Trigonal NiO8ICl from first principles

The starting structure is that of NiO8Cl2 (R-3), with half of the Cl replaced by I in one ordered arrangement.

We optimised the atoms and lattice with plane-wave r2SCAN+rVV10 in our DFT code, keeping the symmetry. We then ran the hybrid PBE0 (our DFT code) on the result. For comparison we relaxed it with rVV10 (our DFT code).

Computing times, on virtual CPUs of a shared Intel Xeon (Granite Rapids) server
Method | k-points | One run
r2SCAN+rVV10 (our DFT code) | 6×6×6 | 82 s on 8 CPUs
r2SCAN+rVV10 (VASP) | 6×6×6 | not given
rVV10 (our DFT code) | 6×6×6 | 72 s on 4 CPUs
r2SCAN (our DFT code) | 6×6×6 | 3.1 min on 4 CPUs
PBE0 (our DFT code) | 3×3×3 | 5.2 min on 1 CPU
One run is the wall time to compute the 11-atom cell from scratch, at fixed geometry with those k-points, plus any analysis of its bands, orbitals and charges, which differs between methods.

Spin-orbit coupling is left out of the properties listed below, though the crystal holds I. The formation energy's elemental references include the I2 molecule. Bulk NiO8ICl was computed with parallel spins. At its relaxed geometry under rVV10, the lower of two antiparallel starts ends within 15 meV per magnetic atom, so the true order is left open.

The crystal is trigonal (R3). Its primitive cell in extended XYZ format, in Å:
11
Lattice="2.4634 -4.2667 0 -2.4634 -4.2667 0 0 2.8445 -7.1448" pbc="T T T"
O 0 0 -3.599
O 0 -5.689 -3.164
O 0.801 -4.337 -6.008
O -1.693 -2.792 -6.008
O 0.892 -1.404 -6.008
O 1.375 -5.623 -1.247
O -0.63 -6.913 -1.247
O -0.745 -4.531 -1.247
Cl 0 -5.689 -1.752
Ni 0 0 -0.096
I 0 0 -5.346

Band gap (eV): r2SCAN+rVV10 gives 2.05, PBE0 gives 4.63, rVV10 gives 0.97
Formation energy (eV/atom): r2SCAN+rVV10 gives −0.248, rVV10 gives −0.162
Spin moment per atom (μB): r2SCAN+rVV10 gives 0.18, PBE0 gives 0.18, rVV10 gives 0.18
Volume per atom (Å³): r2SCAN+rVV10 gives 13.65, rVV10 gives 14.19

In r2SCAN+rVV10 the valence edge is mainly Ni d and O p.